Relaxed structures: Ag4Br3Cl

In Ag4Br3Cl, one Ag atom in 16 (next to 6 Br) was replaced by Zn or Pb. All runs used one cell of 32 atoms, in which the atoms and the lattice relaxed.

Zn substituting for Ag (next to 6 Br) in Ag4Br3Cl (Pm-3m), 1 in 16, relaxed in PBE:
{"group": "Im-3m", "cell": {"a": 11.574}, "sites": [["Ag", "6b", 0, 0, 0.5], ["Ag", "24h", 0, 0.2509, 0.2509], ["Br", "12d", 0, 0.25, 0.5], ["Br", "12e", 0, 0, 0.2378], ["Cl", "8c", 0.25, 0.25, 0.25], ["Zn", "2a", 0, 0, 0]]}

Pb substituting for Ag (next to 6 Br) in Ag4Br3Cl (Pm-3m), 1 in 16, relaxed in PBE:
32
Lattice="-5.9092 -5.9241 5.873 5.9184 -5.9139 -5.8536 5.9149 -5.9333 5.8695" pbc="T T T"
Ag 5.953 -8.452 -2.871
Ag 3.155 -5.784 -2.833
Br 5.875 -8.754 -0.16
Ag 0.111 -11.686 -0.069
Br 2.988 -5.957 -0.116
Ag 5.862 -11.714 0.041
Ag 2.918 -8.899 -0.017
Ag 8.847 -8.904 -0.009
Ag 2.917 -2.958 -0.034
Br 8.713 -11.754 0.292
Br 0.051 -3.218 0.287
Ag 5.876 -5.999 0.582
Cl 0.03 -11.671 2.567
Br 2.921 -9.085 2.795
Ag 5.885 -14.413 2.949
Ag 2.94 -11.937 2.872
Cl 5.802 -11.637 2.872
Ag -0.065 -8.934 2.919
Ag 5.932 -8.922 2.902
Ag -2.439 -5.921 2.9
Ag 2.856 -5.858 2.904
Br 3.024 -14.783 2.954
Cl 0.266 -6.253 3.182
Cl 5.451 -6.287 3.283
Ag 5.97 -11.894 5.691
Br 5.862 -14.659 5.807
Pb 2.925 -8.883 5.833
Br -2.891 -5.981 5.777
Br 2.858 -11.927 5.917
Br -0.107 -9.132 5.977
Br 2.888 -14.675 8.806
Br 2.808 -9.077 8.865
